Cubic Na3AgI4 from first principles

Na3AgI4 was modelled from AgI (F-43m) by replacing 75% of the Ag by Na in an ordered pattern.

Method
VASP relaxed the cell in PBE, with PBE PAW potentials (Na_pv, Ag, I), a 450 eV cutoff, Gaussian smearing of 0.02 eV. That geometry also served for r2SCAN (GPAW). A copy was also relaxed with the machine-learned potential PET-OMat-S and PBEsol (GPAW).

Spin-orbit coupling is left out of the properties listed below, though the crystal holds I.

Properties
Band gap (eV): PBE gives 2.91, r2SCAN gives 3.42, PBEsol gives 2.85
Volume per atom (Å³): PBE gives 43.22, PET-OMat-S gives 43.27, PBEsol gives 41.10
Mean static permittivity: PBE gives 4.8
Bulk modulus (GPa): PBE gives 13, PET-OMat-S gives 13
Harmonic-mean electron mass (m_e): PBE gives 0.329, r2SCAN gives 0.341
Harmonic-mean hole mass (m_e): PBE gives 1.27, r2SCAN gives 1.35
Mean electronic permittivity: PBE gives 3.00

In PBE the gap is direct in this ordered cell; the valence edge is mainly I p and Ag d; the conduction edge is mainly Ag s and I s. Local-orbital RPBE in the program SIESTA disagrees on the volume per atom, giving 46.36 Å³.

Stability
At 0 K, PBE finds no imaginary vibration at the zone centre. Its PBE energy of mixing from AgI and NaI in the F-43m structure is +5 meV/atom.

Structure
The crystal is cubic (P-43m). Its primitive cell in extended XYZ format, in Å:
8
Lattice="0 7.0187 0 7.0187 0 0 0 0 -7.0187" pbc="T T T"
Na 0 0 0
Na 3.509 0 -3.509
Na 0 3.509 -3.509
Ag 3.509 3.509 0
I 1.842 1.842 -5.351
I 5.177 1.842 -1.668
I 1.842 5.177 -1.668
I 5.177 5.177 -5.351

Na has 4 I at 3.09 Å; Ag has 4 I at 2.89 Å.

Computing times, on virtual CPUs of a shared server
Method | k-points | One run
PBE (VASP) | 4×4×4 | not given
PBEsol (GPAW) | 4×4×4 | 61 s on 2 CPUs
r2SCAN (GPAW) | 4×4×4 | 2.7 min on 2 CPUs
PET-OMat-S | n/a | under 1 s on 1 CPU
One run is the wall time to compute the 8-atom cell from scratch, at fixed geometry with those k-points, plus any analysis of its bands, orbitals and charges, which differs between methods.